Computed properties of Al3In3P2N3Sb (Pmm2)

This crystal was derived from In6P2As3Sb (Pmm2; itself made from In2PAs by substitution) by replacing 50% of the In by Al in an ordered pattern, then replacing As by N.

Method
Structure relaxed by r2SCAN in the program VASP. Also run on that structure: LDA (GPAW). Relaxed separately: PBEsol (VASP) and the machine-learned potential PET-OMAD-S.

Computing times, on virtual CPUs of a shared Intel Xeon server
Method | k-points | One run
r2SCAN (VASP) | 9×3×6 | not given
r2SCAN (GPAW) | 9×3×6 | 7.7 min on 8 CPUs
PBEsol (VASP) | 9×3×6 | not given
LDA (GPAW) | 9×3×6 | 5 min on 4 CPUs
MS2 (VASP) | 9×3×6 | not given
OFR2 (VASP) | 9×3×6 | not given
HSE06 (VASP) | 5×2×4 | not given
HSEsol (VASP) | 5×2×4 | not given
PET-OMAD-S | n/a | under 1 s on 1 CPU
One run is the wall time to compute the 12-atom cell from scratch, at fixed geometry with those k-points, plus any analysis of its bands, orbitals and charges, which differs between methods.

The formation energy's elemental references include orthorhombic P. The density of states is a broadened average over interpolated bands, and can be 20% or more from the value at the Fermi level itself.

Properties
Method | Formation energy (eV/atom) | Volume per atom (Å³) | Bulk modulus (GPa) | Density of states within 0.4 eV of E_F (states/eV per atom)
r2SCAN | −0.320 | 18.33 | n/a | 0.22
PBEsol | −0.227 | 18.19 | n/a | 0.26
PET-OMAD-S | −0.228 | 18.22 | 96 | n/a
LDA | n/a | n/a | n/a | 0.26

It has no band gap in r2SCAN.

Stability
At 0 K, PET-OMAD-S finds no imaginary vibration in a supercell of 48 atoms.

Structure
The crystal is orthorhombic, Pmm2 (No. 25), with a = 3.923 Å, b = 10.384 Å, c = 5.400 Å. Its sites are P 2g (0, 0.1614, 0.543); N 1c (1/2, 0, 0.972), 2h (1/2, 0.3251, 0.972); Al 2h (1/2, 0.1628, 0.794), 1d (1/2, 1/2, 0.839); In 1a (0, 0, 0.187), 2g (0, 0.3156, 0.176); Sb 1b (0, 1/2, 0.532).